Relaxed structures: CdTiBi2

In CdTiBi2, every Ti atom was replaced by V, Zr or Hf. Each began in the structure of CdTiBi2, and the atoms and the lattice relaxed within its symmetry.

CdHfBi2 (R-3m), held on the lattice of CdTiBi2, relaxed in PBEsol (VASP):
{"group": "R-3m", "cell": {"a": 3.715, "c": 25.233}, "sites": [["Bi", "6c", 0, 0, 0.2471], ["Cd", "3a", 0, 0, 0], ["Hf", "3b", 0, 0, 0.5]]}
